Relaxed structures: CsMg2Cu2As3

Hydrostatic pressure was applied to CsMg2Cu2As3. The atoms and the lattice relaxed at each pressure.

CsMg2Cu2As3 (Pmmm), relaxed in r2SCAN (VASP):
{"group": "Pmmm", "cell": {"a": 3.953, "b": 4.355, "c": 10.893}, "sites": [["As", "1c", 0, 0, 0.5], ["As", "2t", 0.5, 0.5, 0.2219], ["Cs", "1a", 0, 0, 0], ["Cu", "2r", 0, 0.5, 0.3608], ["Mg", "2s", 0.5, 0, 0.3451]]}

CsMg2Cu2As3 (Pmmm), relaxed in PBEsol (VASP):
{"group": "Pmmm", "cell": {"a": 3.891, "b": 4.331, "c": 10.771}, "sites": [["As", "1c", 0, 0, 0.5], ["As", "2t", 0.5, 0.5, 0.2161], ["Cs", "1a", 0, 0, 0], ["Cu", "2r", 0, 0.5, 0.3621], ["Mg", "2s", 0.5, 0, 0.3418]]}

CsMg2Cu2As3 (Pmmm), at 0.5 GPa, relaxed in r2SCAN (VASP):
{"group": "Pmmm", "cell": {"a": 3.934, "b": 4.341, "c": 10.836}, "sites": [["As", "1c", 0, 0, 0.5], ["As", "2t", 0.5, 0.5, 0.2203], ["Cs", "1a", 0, 0, 0], ["Cu", "2r", 0, 0.5, 0.3607], ["Mg", "2s", 0.5, 0, 0.3442]]}

CsMg2Cu2As3 (Pmmm), at 0.5 GPa, relaxed in PBEsol (VASP):
{"group": "Pmmm", "cell": {"a": 3.873, "b": 4.317, "c": 10.707}, "sites": [["As", "1c", 0, 0, 0.5], ["As", "2t", 0.5, 0.5, 0.2143], ["Cs", "1a", 0, 0, 0], ["Cu", "2r", 0, 0.5, 0.3618], ["Mg", "2s", 0.5, 0, 0.3408]]}

CsMg2Cu2As3 (Pmmm), at 1 GPa, relaxed in r2SCAN (VASP):
{"group": "Pmmm", "cell": {"a": 3.917, "b": 4.327, "c": 10.785}, "sites": [["As", "1c", 0, 0, 0.5], ["As", "2t", 0.5, 0.5, 0.2187], ["Cs", "1a", 0, 0, 0], ["Cu", "2r", 0, 0.5, 0.3605], ["Mg", "2s", 0.5, 0, 0.3435]]}

CsMg2Cu2As3 (Pmmm), at 1 GPa, relaxed in PBEsol (VASP):
{"group": "Pmmm", "cell": {"a": 3.856, "b": 4.305, "c": 10.652}, "sites": [["As", "1c", 0, 0, 0.5], ["As", "2t", 0.5, 0.5, 0.2127], ["Cs", "1a", 0, 0, 0], ["Cu", "2r", 0, 0.5, 0.3614], ["Mg", "2s", 0.5, 0, 0.3399]]}

CsMg2Cu2As3 (Pmmm), at 1.5 GPa, relaxed in r2SCAN (VASP):
{"group": "Pmmm", "cell": {"a": 3.9, "b": 4.316, "c": 10.731}, "sites": [["As", "1c", 0, 0, 0.5], ["As", "2t", 0.5, 0.5, 0.2173], ["Cs", "1a", 0, 0, 0], ["Cu", "2r", 0, 0.5, 0.3605], ["Mg", "2s", 0.5, 0, 0.3427]]}

CsMg2Cu2As3 (Pmmm), at 1.5 GPa, relaxed in PBEsol (VASP):
{"group": "Pmmm", "cell": {"a": 3.839, "b": 4.294, "c": 10.6}, "sites": [["As", "1c", 0, 0, 0.5], ["As", "2t", 0.5, 0.5, 0.2111], ["Cs", "1a", 0, 0, 0], ["Cu", "2r", 0, 0.5, 0.3612], ["Mg", "2s", 0.5, 0, 0.339]]}
